Crystal record: TaZnTl2 (P4/mmm)

This crystal was built from TaZnAl2 (I4/mmm) by relaxing it anew from a structure of space group P4/mmm, then replacing Al by Tl.

Structure relaxed by r2SCAN in our DFT code. Also run on that structure: the hybrid HSE06 (our DFT code). Relaxed separately: PBEsol (GPAW) and the machine-learned potential MACE-MPA-0.

Computing times, on virtual CPUs of a shared AMD EPYC server
Method | k-points | One run
r2SCAN (our DFT code) | 9×9×9 | 34 s on 1 CPU
r2SCAN (VASP) | 9×9×9 | not given
PBEsol (GPAW) | 9×9×9 | not given
MS2 (GPAW) | 9×9×9 | not given
HSE06 (our DFT code) | 7×7×7 | 53 s on 2 CPUs
MACE-MPA-0 | n/a | under 1 s on 1 CPU
One run is the wall time to compute the 4-atom cell from scratch, at fixed geometry with those k-points, plus any analysis of its bands, orbitals and charges, which differs between methods.

A machine-learned potential finds that this structure, once disturbed, distorts and gains at least 151 meV per atom. The Fermi velocity is from interpolated bands, which at times puts it 10 to 20% too low. HSE06 tends to make a metal's bands too wide and its moments too large, so a GGA is often nearer to measurement. The density of states is a broadened average over interpolated bands, and can be 20% or more from the value at the Fermi level itself.

{"space_group": "P4/mmm (No. 123)", "abc_angstrom": [4.427, 4.427, 4.095], "angles": [90, 90, 90], "sites": [["Tl", "2e", 0, 0.5, 0.5], ["Zn", "1c", 0.5, 0.5, 0], ["Ta", "1a", 0, 0, 0]]}

Property | r2SCAN | HSE06 | PBEsol | MACE-MPA-0
Formation energy (eV/atom) | 0.604 | n/a | 0.504 | 0.537
Volume per atom (Å³) | 20.07 | n/a | 19.53 | 19.89
Bulk modulus (GPa) | n/a | n/a | n/a | 100
Density of states at E_F (states/eV per atom) | 0.60 | 0.49 | 0.64 | n/a
Highest phonon at Γ (cm⁻¹) | n/a | n/a | n/a | 141
Mean Fermi velocity (10⁵ m/s) | 5.3 | 6.3 | 4.9 | n/a

It has no band gap in r2SCAN, and the states at the Fermi level are mainly Ta d. It has none in HSE06 either.

At 0 K, BEEF-vdW in the program VASP finds no imaginary vibration at the zone centre, though MACE-MPA-0 finds it unstable, with imaginary vibration in a supercell of 32 atoms (down to 59i cm⁻¹). In r2SCAN it is unstable against its elements.